Relaxed structures: Ag2As2S3Te3

In Ag2As2S3Te3, a fraction x of the Te atoms was replaced by Se. Every composition used one cell of 10 atoms with 3 of these sites, and the atoms and the lattice relaxed.

Ag2As2S3Te2Se (Cm), unstable to distortion according to a learned potential, relaxed in PBE (GPAW):
{"group": "Cm", "cell": {"a": 10.597, "b": 8.196, "c": 8.047, "beta": 124.11}, "sites": [["Ag", "4b", 0.0031, 0.2659, 0.9303], ["As", "2a", 0.1699, 0.5, 0.6234], ["As", "2a", 0.3084, 0, 0.4422], ["S", "2a", 0.1888, 0.5, 0.1352], ["S", "4b", 0.4944, 0.1993, 0.5618], ["Se", "2a", 0.2847, 0, 0.7637], ["Te", "2a", 0.1931, 0, 0.0224], ["Te", "2a", 0.36, 0.5, 0.0288]]}

Ag2As2S3TeSe2 (Cm), unstable to distortion according to a learned potential, relaxed in PBE (GPAW):
{"group": "Cm", "cell": {"a": 10.373, "b": 8.171, "c": 8.099, "beta": 124.03}, "sites": [["Ag", "4b", 0.4988, 0.2357, 0.0764], ["As", "2a", 0.1943, 0.5, 0.5537], ["As", "2a", 0.3216, 0, 0.3611], ["S", "2a", 0.3046, 0, 0.8786], ["S", "4b", 0.0041, 0.3003, 0.4334], ["Se", "2a", 0.1523, 0, 0.9882], ["Se", "2a", 0.2167, 0.5, 0.231], ["Te", "2a", 0.3047, 0.5, 0.9678]]}

Ag2As2S3Se3 (Cm), unstable to distortion according to a learned potential, relaxed in PBE (GPAW):
{"group": "Cm", "cell": {"a": 10.268, "b": 8.05, "c": 7.611, "beta": 123.03}, "sites": [["Ag", "4b", 0.4945, 0.2397, 0.064], ["As", "2a", 0.1956, 0.5, 0.5645], ["As", "2a", 0.3243, 0, 0.378], ["S", "2a", 0.3033, 0, 0.8627], ["S", "4b", 0.0051, 0.2971, 0.4469], ["Se", "2a", 0.1518, 0, 0.9853], ["Se", "2a", 0.2134, 0.5, 0.2166], ["Se", "2a", 0.3124, 0.5, 0.9711]]}
